Relaxed structures: Sr2NCl

Biaxial strain was applied to Sr2NCl in the (0001) plane. Positive strain is tensile. The atoms and the rest of the lattice relaxed, so that the only stress is the imposed one.

Sr2NCl (R-3m), -2% biaxial strain in the (0001) plane, relaxed in PBEsol (VASP):
{"group": "R-3m", "cell": {"a": 3.776, "c": 21.223}, "sites": [["Cl", "3a", 0, 0, 0], ["N", "3b", 0, 0, 0.5], ["Sr", "6c", 0, 0, 0.2306]]}

Sr2NCl (R-3m), -1% biaxial strain in the (0001) plane, relaxed in PBEsol (VASP):
{"group": "R-3m", "cell": {"a": 3.815, "c": 21.088}, "sites": [["Cl", "3a", 0, 0, 0], ["N", "3b", 0, 0, 0.5], ["Sr", "6c", 0, 0, 0.2306]]}

Sr2NCl (R-3m), +1% biaxial strain in the (0001) plane, relaxed in PBEsol (VASP):
{"group": "R-3m", "cell": {"a": 3.892, "c": 20.819}, "sites": [["Cl", "3a", 0, 0, 0], ["N", "3b", 0, 0, 0.5], ["Sr", "6c", 0, 0, 0.2306]]}

Sr2NCl (R-3m), +2% biaxial strain in the (0001) plane, relaxed in PBEsol (VASP):
{"group": "R-3m", "cell": {"a": 3.93, "c": 20.686}, "sites": [["Cl", "3a", 0, 0, 0], ["N", "3b", 0, 0, 0.5], ["Sr", "6c", 0, 0, 0.2306]]}

Sr2NCl (R-3m), +2% biaxial strain in the (0001) plane, other dimensions held, relaxed in PBEsol (VASP):
{"group": "R-3m", "cell": {"a": 3.93, "c": 20.953}, "sites": [["Cl", "3a", 0, 0, 0], ["N", "3b", 0, 0, 0.5], ["Sr", "6c", 0, 0, 0.2302]]}
